Relaxed structures: BaZrS3

The amount of Cl in BaZrS3 was varied, by putting it in place of one S atom (4-fold site) in cells of 40 and 20 atoms. In each cell the atoms and the lattice relaxed.

Cl substituting for S (4-fold site) in BaZrS3 (Pnma), 4.17% Cl, spin-polarized, relaxed in PBEsol (GPAW):
40
Lattice="-7.0633 0 -6.9311 7.0593 0 -6.927 0 -9.9544 0" pbc="T T T"
S 0.004 -2.489 -10.729
Ba -3.081 -7.466 -10.461
Zr 0.012 -4.969 -10.399
Zr 0.012 -0.008 -10.399
Ba 3.16 -2.489 -10.344
S 0.056 -7.466 -10.088
S -2.033 -4.727 -8.937
S -2.033 -0.25 -8.937
S 1.495 -4.702 -8.378
S 1.495 -0.275 -8.378
S -3.623 -7.466 -7.338
S 3.548 -7.466 -7.328
Ba -0.353 -2.489 -7.149
Zr -3.548 -9.95 -6.954
Ba 0.37 -7.466 -6.962
Zr -3.548 -4.981 -6.954
Zr 3.513 -9.951 -6.902
Zr 3.513 -4.98 -6.902
Ba 6.691 -2.489 -6.929
Ba -6.704 -7.466 -6.679
S -3.45 -2.489 -6.557
S 3.5 -2.489 -6.486
S 5.58 -9.688 -5.475
S -1.481 -9.559 -5.466
S -1.481 -5.373 -5.466
S 5.58 -5.244 -5.475
S -4.997 -9.707 -4.92
S 2.031 -9.542 -4.874
S 2.031 -5.39 -4.874
S -4.997 -5.225 -4.92
S 0.072 -2.489 -4.026
Ba -3.285 -7.466 -3.545
Zr -0.031 -4.871 -3.506
Zr -0.031 -0.106 -3.506
Ba 3.236 -2.489 -3.345
Cl -0.133 -7.466 -2.881
S -2.038 -4.637 -2.014
S -2.038 -0.34 -2.014
S 1.458 -4.648 -1.475
S 1.458 -0.329 -1.475

Cl substituting for S (4-fold site) in BaZrS3 (Pnma), 8.33% Cl, relaxed in PBEsol (GPAW):
20
Lattice="0.0039 0 6.9406 7.0554 0 0.0039 0 9.953 0" pbc="T T T"
Zr 3.519 0.013 0.005
Zr 3.519 4.963 0.005
Ba 0.363 2.488 0.116
S 3.545 7.465 0.406
S 5.563 0.342 1.489
S 5.563 4.634 1.489
S 2.015 0.353 2.019
S 2.015 4.624 2.019
S 0.04 7.465 3.007
Ba 3.874 2.488 3.383
Zr 7.051 5.078 3.452
Zr 7.051 9.852 3.452
Ba 3.22 7.465 3.559
Cl 7.013 2.488 3.954
S 5.046 5.267 4.942
S 5.046 9.662 4.942
S 1.494 5.265 5.454
S 1.494 9.664 5.454
S 3.507 2.488 6.536
Ba 6.708 7.465 6.825
